Relaxed structures: InGa7Te2Se6

One point defect at a time was put into InGa7Te2Se6: In interstitial; H interstitial. The perfect cell has 48 atoms. Its lattice was held, and the atoms relaxed.

InGa7Te2Se6 (P3m1), relaxed in rVV10:
{"group": "P3m1", "cell": {"a": 3.955, "c": 32.854}, "sites": [["Ga", "1b", "1/3", "2/3", 0.096], ["Ga", "1b", "1/3", "2/3", 0.1717], ["Ga", "1b", "1/3", "2/3", 0.5776], ["Ga", "1b", "1/3", "2/3", 0.6529], ["Ga", "1c", "2/3", "1/3", 0.3367], ["Ga", "1c", "2/3", "1/3", 0.4123], ["Ga", "1c", "2/3", "1/3", 0.8304], ["In", "1c", "2/3", "1/3", 0.9112], ["Se", "1b", "1/3", "2/3", 0.3023], ["Se", "1b", "1/3", "2/3", 0.4467], ["Se", "1b", "1/3", "2/3", 0.7957], ["Se", "1c", "2/3", "1/3", 0.0614], ["Se", "1c", "2/3", "1/3", 0.2059], ["Se", "1c", "2/3", "1/3", 0.5431], ["Te", "1b", "1/3", "2/3", 0.9615], ["Te", "1c", "2/3", "1/3", 0.6946]]}

InGa7Te2Se6 (P3m1), relaxed in r2SCAN+D4:
{"group": "P3m1", "cell": {"a": 3.865, "c": 33.058}, "sites": [["Ga", "1b", "1/3", "2/3", 0.3481], ["Ga", "1b", "1/3", "2/3", 0.4214], ["Ga", "1b", "1/3", "2/3", 0.8294], ["Ga", "1b", "1/3", "2/3", 0.9031], ["Ga", "1c", "2/3", "1/3", 0.1684], ["Ga", "1c", "2/3", "1/3", 0.5887], ["Ga", "1c", "2/3", "1/3", 0.6624], ["In", "1c", "2/3", "1/3", 0.0897], ["Se", "1b", "1/3", "2/3", 0.2022], ["Se", "1b", "1/3", "2/3", 0.5553], ["Se", "1b", "1/3", "2/3", 0.6958], ["Se", "1c", "2/3", "1/3", 0.4549], ["Se", "1c", "2/3", "1/3", 0.7961], ["Se", "1c", "2/3", "1/3", 0.9366], ["Te", "1b", "1/3", "2/3", 0.0408], ["Te", "1c", "2/3", "1/3", 0.3073]]}

A neutral In interstitial in InGa7Te2Se6 (P3m1), 48-atom cell, relaxed in r2SCAN+D3(BJ):
{"group": "P31m", "cell": {"a": 6.69, "c": 32.927}, "sites": [["Ga", "3c", 0, 0.328, 0.1562], ["Ga", "3c", 0, 0.3334, 0.6661], ["Ga", "3c", 0, 0.3334, 0.5925], ["Ga", "3c", 0, 0.6665, 0.8993], ["Ga", "3c", 0, 0.6666, 0.8258], ["Ga", "3c", 0, 0.6689, 0.434], ["Ga", "3c", 0, 0.6763, 0.3606], ["In", "1a", 0, 0, 0.2522], ["In", "3c", 0, 0.3306, 0.0777], ["Se", "3c", 0, 0.3331, 0.9327], ["Se", "3c", 0, 0.3333, 0.7926], ["Se", "3c", 0, 0.3351, 0.4667], ["Se", "3c", 0, 0.6621, 0.1909], ["Se", "3c", 0, 0.6667, 0.6993], ["Se", "3c", 0, 0.6667, 0.5593], ["Te", "3c", 0, 0.342, 0.3185], ["Te", "3c", 0, 0.6649, 0.0288]]}

A neutral In interstitial in InGa7Te2Se6 (P3m1), 48-atom cell, relaxed in rVV10:
{"group": "P31m", "cell": {"a": 6.85, "c": 32.854}, "sites": [["Ga", "3c", 0, 0.3287, 0.1562], ["Ga", "3c", 0, 0.3334, 0.6673], ["Ga", "3c", 0, 0.3334, 0.5922], ["Ga", "3c", 0, 0.6666, 0.8996], ["Ga", "3c", 0, 0.6666, 0.8246], ["Ga", "3c", 0, 0.6683, 0.4357], ["Ga", "3c", 0, 0.6778, 0.3606], ["In", "1a", 0, 0, 0.2522], ["In", "3c", 0, 0.3316, 0.0759], ["Se", "3c", 0, 0.3332, 0.9338], ["Se", "3c", 0, 0.3333, 0.7908], ["Se", "3c", 0, 0.3346, 0.469], ["Se", "3c", 0, 0.6609, 0.1916], ["Se", "3c", 0, 0.6667, 0.701], ["Se", "3c", 0, 0.6668, 0.5582], ["Te", "3c", 0, 0.3442, 0.3178], ["Te", "3c", 0, 0.6654, 0.0266]]}

A neutral In interstitial in InGa7Te2Se6 (P3m1), 48-atom cell, relaxed in r2SCAN+D4:
{"group": "P31m", "cell": {"a": 6.695, "c": 33.058}, "sites": [["Ga", "3c", 0, 0.3284, 0.1558], ["Ga", "3c", 0, 0.3334, 0.6661], ["Ga", "3c", 0, 0.3334, 0.5928], ["Ga", "3c", 0, 0.6665, 0.8989], ["Ga", "3c", 0, 0.6666, 0.8256], ["Ga", "3c", 0, 0.6688, 0.4343], ["Ga", "3c", 0, 0.6757, 0.3611], ["In", "1a", 0, 0, 0.2522], ["In", "3c", 0, 0.3307, 0.0775], ["Se", "3c", 0, 0.3331, 0.9321], ["Se", "3c", 0, 0.3333, 0.7927], ["Se", "3c", 0, 0.335, 0.4668], ["Se", "3c", 0, 0.6625, 0.1903], ["Se", "3c", 0, 0.6667, 0.6991], ["Se", "3c", 0, 0.6667, 0.5596], ["Te", "3c", 0, 0.3414, 0.3192], ["Te", "3c", 0, 0.6649, 0.0289]]}

A neutral H interstitial in InGa7Te2Se6 (P3m1), 48-atom cell, relaxed in r2SCAN+D3(BJ):
{"group": "P31m", "cell": {"a": 6.69, "c": 32.927}, "sites": [["Ga", "1a", 0, 0, 0.3491], ["Ga", "1a", 0, 0, 0.4226], ["Ga", "1a", 0, 0, 0.8291], ["Ga", "1a", 0, 0, 0.903], ["Ga", "2b", "1/3", "2/3", 0.3481], ["Ga", "2b", "1/3", "2/3", 0.4219], ["Ga", "2b", "1/3", "2/3", 0.8292], ["Ga", "2b", "1/3", "2/3", 0.9031], ["Ga", "3c", 0, 0.6201, 0.1688], ["Ga", "3c", 0, 0.6667, 0.5887], ["Ga", "3c", 0, 0.6667, 0.6626], ["H", "1a", 0, 0, 0.2357], ["In", "3c", 0, 0.6356, 0.0896], ["Se", "1a", 0, 0, 0.1904], ["Se", "1a", 0, 0, 0.5551], ["Se", "1a", 0, 0, 0.6962], ["Se", "2b", "1/3", "2/3", 0.2082], ["Se", "2b", "1/3", "2/3", 0.5551], ["Se", "2b", "1/3", "2/3", 0.6961], ["Se", "3c", 0, 0.6656, 0.4556], ["Se", "3c", 0, 0.6664, 0.7957], ["Se", "3c", 0, 0.6672, 0.9368], ["Te", "1a", 0, 0, 0.051], ["Te", "2b", "1/3", "2/3", 0.0358], ["Te", "3c", 0, 0.6684, 0.3072]]}

A neutral H interstitial in InGa7Te2Se6 (P3m1), 48-atom cell, relaxed in rVV10:
{"group": "P31m", "cell": {"a": 6.85, "c": 32.854}, "sites": [["Ga", "1a", 0, 0, 0.3489], ["Ga", "1a", 0, 0, 0.4241], ["Ga", "1a", 0, 0, 0.828], ["Ga", "1a", 0, 0, 0.9037], ["Ga", "2b", "1/3", "2/3", 0.3477], ["Ga", "2b", "1/3", "2/3", 0.4232], ["Ga", "2b", "1/3", "2/3", 0.8281], ["Ga", "2b", "1/3", "2/3", 0.9037], ["Ga", "3c", 0, 0.619, 0.1693], ["Ga", "3c", 0, 0.6667, 0.588], ["Ga", "3c", 0, 0.6667, 0.6636], ["H", "1a", 0, 0, 0.2365], ["In", "3c", 0, 0.6364, 0.0878], ["Se", "1a", 0, 0, 0.1906], ["Se", "1a", 0, 0, 0.5536], ["Se", "1a", 0, 0, 0.698], ["Se", "2b", "1/3", "2/3", 0.2104], ["Se", "2b", "1/3", "2/3", 0.5537], ["Se", "2b", "1/3", "2/3", 0.698], ["Se", "3c", 0, 0.6652, 0.4579], ["Se", "3c", 0, 0.6663, 0.7938], ["Se", "3c", 0, 0.6672, 0.9383], ["Te", "1a", 0, 0, 0.0485], ["Te", "2b", "1/3", "2/3", 0.0332], ["Te", "3c", 0, 0.6688, 0.306]]}

A neutral H interstitial in InGa7Te2Se6 (P3m1), 48-atom cell, relaxed in r2SCAN+D4:
{"group": "P31m", "cell": {"a": 6.695, "c": 33.058}, "sites": [["Ga", "1a", 0, 0, 0.3493], ["Ga", "1a", 0, 0, 0.4226], ["Ga", "1a", 0, 0, 0.829], ["Ga", "1a", 0, 0, 0.9027], ["Ga", "2b", "1/3", "2/3", 0.3484], ["Ga", "2b", "1/3", "2/3", 0.4219], ["Ga", "2b", "1/3", "2/3", 0.8291], ["Ga", "2b", "1/3", "2/3", 0.9028], ["Ga", "3c", 0, 0.6201, 0.1688], ["Ga", "3c", 0, 0.6667, 0.5888], ["Ga", "3c", 0, 0.6667, 0.6625], ["H", "1a", 0, 0, 0.2355], ["In", "3c", 0, 0.6356, 0.0898], ["Se", "1a", 0, 0, 0.1904], ["Se", "1a", 0, 0, 0.5553], ["Se", "1a", 0, 0, 0.6958], ["Se", "2b", "1/3", "2/3", 0.208], ["Se", "2b", "1/3", "2/3", 0.5554], ["Se", "2b", "1/3", "2/3", 0.6958], ["Se", "3c", 0, 0.6657, 0.4554], ["Se", "3c", 0, 0.6665, 0.7958], ["Se", "3c", 0, 0.6672, 0.9363], ["Te", "1a", 0, 0, 0.0514], ["Te", "2b", "1/3", "2/3", 0.0362], ["Te", "3c", 0, 0.6683, 0.3076]]}
